Relaxed structures: SrLaTeSe

Films of SrLaTeSe with (11-20) faces were cut to different thicknesses. Each has the bulk's composition, and bare surfaces. The in-plane lattice was held at the bulk's, and all atoms relaxed.

SrLaTeSe (R3m), relaxed in r2SCAN+rVV10:
{"group": "R3m", "cell": {"a": 4.448, "c": 22.346}, "sites": [["La", "3a", 0, 0, 0.4877], ["Se", "3a", 0, 0, 0.7445], ["Sr", "3a", 0, 0, 0.9999], ["Te", "3a", 0, 0, 0.2424]]}

The (11-20) surface of SrLaTeSe (R3m), 4.4 Å film, relaxed in r2SCAN:
8
Lattice="7.9189 -0.0036 0 -2.521 7.3221 0 0 0 15.201" pbc="T T F"
Te 3.885 5.494 6.148
Se 1.244 1.745 6.577
Sr 6.579 3.525 6.748
La 3.765 0.023 6.934
La 2.505 3.684 8.267
Sr 5.318 7.186 8.453
Se -0.017 5.406 8.624
Te 5.145 1.833 9.053

The (11-20) surface of SrLaTeSe (R3m), 4.4 Å film, relaxed in PBEsol:
8
Lattice="7.8064 0 0 -2.482 7.2088 0 0 0 15.201" pbc="T T F"
Te 3.827 5.414 6.16
Se 1.232 1.716 6.585
Sr 6.484 3.472 6.744
La 3.715 0.027 6.929
La 2.474 3.631 8.272
Sr 5.243 7.076 8.457
Se -0.009 5.32 8.616
Te 5.068 1.81 9.041

The (11-20) surface of SrLaTeSe (R3m), 4.4 Å film, relaxed in r2SCAN+rVV10:
8
Lattice="7.8794 -0.0035 0 -2.5083 7.2854 0 0 0 15.201" pbc="T T F"
Te 3.867 5.468 6.153
Se 1.236 1.735 6.578
Sr 6.545 3.507 6.731
La 3.746 0.024 6.924
La 2.492 3.666 8.277
Sr 5.291 7.149 8.47
Se -0.018 5.378 8.622
Te 5.122 1.825 9.048

The (11-20) surface of SrLaTeSe (R3m), 6.6 Å film, relaxed in r2SCAN:
12
Lattice="7.9189 -0.0036 0 -2.521 7.3221 0 0 0 17.4019" pbc="T T F"
Te 3.814 5.439 6.285
Sr -1.231 3.628 6.538
Se 1.292 1.777 6.567
La 1.159 7.287 6.757
Te 5.204 1.853 8.701
La 2.477 3.604 8.701
Se -0.062 5.376 8.701
Sr 5.327 7.24 8.701
La 1.159 7.287 10.645
Se 1.292 1.777 10.835
Sr -1.231 3.628 10.864
Te 3.814 5.439 11.117

The (11-20) surface of SrLaTeSe (R3m), 6.6 Å film, relaxed in PBEsol:
12
Lattice="7.8064 0 0 -2.482 7.2088 0 0 0 17.4019" pbc="T T F"
Te 3.755 5.358 6.308
Se 1.282 1.743 6.577
Sr -1.211 3.573 6.559
La 1.148 7.173 6.766
Te 5.127 1.825 8.701
La 2.439 3.552 8.701
Se -0.054 5.308 8.701
Sr 5.253 7.132 8.701
La 1.148 7.173 10.636
Se 1.282 1.743 10.825
Sr -1.211 3.573 10.843
Te 3.755 5.358 11.094

The (11-20) surface of SrLaTeSe (R3m), 6.6 Å film, relaxed in r2SCAN+rVV10:
12
Lattice="7.8794 -0.0035 0 -2.5083 7.2854 0 0 0 17.4019" pbc="T T F"
Te 3.798 5.411 6.289
Sr -1.226 3.611 6.534
Se 1.282 1.768 6.569
La 1.154 7.25 6.75
Te 5.179 1.842 8.701
La 2.464 3.587 8.701
Se -0.061 5.351 8.701
Sr 5.301 7.202 8.701
La 1.154 7.25 10.652
Se 1.282 1.768 10.833
Sr -1.226 3.611 10.868
Te 3.798 5.411 11.113

The (11-20) surface of SrLaTeSe (R3m), 8.8 Å film, relaxed in r2SCAN:
16
Lattice="7.9189 -0.0036 0 -2.521 7.3221 0 0 0 19.6029" pbc="T T F"
Te 3.784 5.431 6.248
Se 1.312 1.79 6.48
Sr -1.249 3.63 6.585
La 1.162 7.283 6.797
Sr 5.375 7.284 8.539
Te 5.196 1.828 8.735
La 2.455 3.578 8.665
Se -0.052 5.397 8.714
Se 1.209 1.736 10.888
Te 3.935 5.489 10.868
La 1.195 7.239 10.938
Sr 6.635 3.623 11.064
La 2.423 3.622 12.806
Sr -2.509 7.291 13.018
Se 0.051 5.451 13.123
Te 5.045 1.77 13.354

The (11-20) surface of SrLaTeSe (R3m), 8.8 Å film, relaxed in PBEsol:
16
Lattice="7.8064 0 0 -2.482 7.2088 0 0 0 19.6029" pbc="T T F"
Te 3.735 5.348 6.296
Se 1.304 1.76 6.509
Sr -1.231 3.573 6.632
La 1.154 7.163 6.832
Sr 5.302 7.181 8.565
La 2.416 3.528 8.675
Se -0.05 5.323 8.74
Te 5.114 1.8 8.758
Te 3.873 5.404 10.845
Se 1.191 1.719 10.863
La 1.175 7.132 10.928
Sr 6.543 3.576 11.038
La 2.395 3.558 12.771
Sr -2.472 7.178 12.971
Se 0.063 5.364 13.094
Te 4.976 1.744 13.306

The (11-20) surface of SrLaTeSe (R3m), 8.8 Å film, relaxed in r2SCAN+rVV10:
16
Lattice="7.8794 -0.0035 0 -2.5083 7.2854 0 0 0 19.6029" pbc="T T F"
Te 3.769 5.402 6.258
Se 1.303 1.783 6.485
Sr -1.243 3.612 6.584
La 1.156 7.245 6.798
Sr 5.349 7.248 8.547
Te 5.172 1.819 8.74
La 2.442 3.561 8.671
Se -0.054 5.37 8.722
Se 1.2 1.728 10.881
Te 3.918 5.461 10.863
La 1.188 7.204 10.932
Sr 6.603 3.606 11.056
La 2.411 3.602 12.805
Sr -2.498 7.255 13.019
Se 0.049 5.426 13.118
Te 5.024 1.759 13.345

The (11-20) surface of SrLaTeSe (R3m), 11.0 Å film, relaxed in r2SCAN:
20
Lattice="7.9189 -0.0036 0 -2.521 7.3221 0 0 0 21.8038" pbc="T T F"
Te 3.803 5.438 6.273
Se 1.296 1.772 6.511
Sr 6.664 3.617 6.567
La 1.168 7.283 6.785
La 2.455 3.568 8.647
Sr 5.364 7.282 8.618
Te 5.191 1.824 8.709
Se -0.048 5.407 8.668
Se 1.228 1.797 10.902
Sr -1.232 3.683 10.902
Te 3.882 5.433 10.902
La 1.17 7.256 10.902
Te 5.191 1.824 13.095
Se -0.048 5.407 13.135
La 2.455 3.568 13.157
Sr 5.364 7.282 13.186
La 1.168 7.283 15.019
Sr 6.664 3.617 15.237
Se 1.296 1.772 15.293
Te 3.803 5.438 15.531

The (11-20) surface of SrLaTeSe (R3m), 11.0 Å film, relaxed in PBEsol:
20
Lattice="7.8064 0 0 -2.482 7.2088 0 0 0 21.8038" pbc="T T F"
Te 3.748 5.354 6.339
Se 1.289 1.745 6.559
Sr 6.569 3.566 6.629
La 1.159 7.169 6.825
Te 5.109 1.795 8.749
La 2.414 3.519 8.693
Se -0.042 5.332 8.701
Sr 5.292 7.176 8.656
Se 1.214 1.762 10.902
Sr -1.208 3.63 10.902
Te 3.831 5.353 10.902
La 1.154 7.131 10.902
Te 5.109 1.795 13.055
La 2.414 3.519 13.111
Se -0.042 5.332 13.103
Sr 5.292 7.176 13.148
La 1.159 7.169 14.979
Se 1.289 1.745 15.245
Sr 6.569 3.566 15.175
Te 3.748 5.354 15.465

The (11-20) surface of SrLaTeSe (R3m), 11.0 Å film, relaxed in r2SCAN+rVV10:
20
Lattice="7.8794 -0.0035 0 -2.5083 7.2854 0 0 0 21.8038" pbc="T T F"
Te 3.788 5.409 6.289
Se 1.288 1.765 6.521
Sr 6.629 3.599 6.57
La 1.163 7.247 6.786
Sr 5.338 7.245 8.629
Te 5.166 1.814 8.718
La 2.442 3.551 8.662
Se -0.048 5.382 8.677
Se 1.217 1.783 10.902
Sr -1.226 3.665 10.902
Te 3.867 5.408 10.902
La 1.164 7.217 10.902
Te 5.166 1.814 13.086
La 2.442 3.551 13.142
Se -0.048 5.382 13.127
Sr 5.338 7.245 13.175
La 1.163 7.247 15.018
Sr 6.629 3.599 15.234
Se 1.288 1.765 15.283
Te 3.788 5.409 15.515
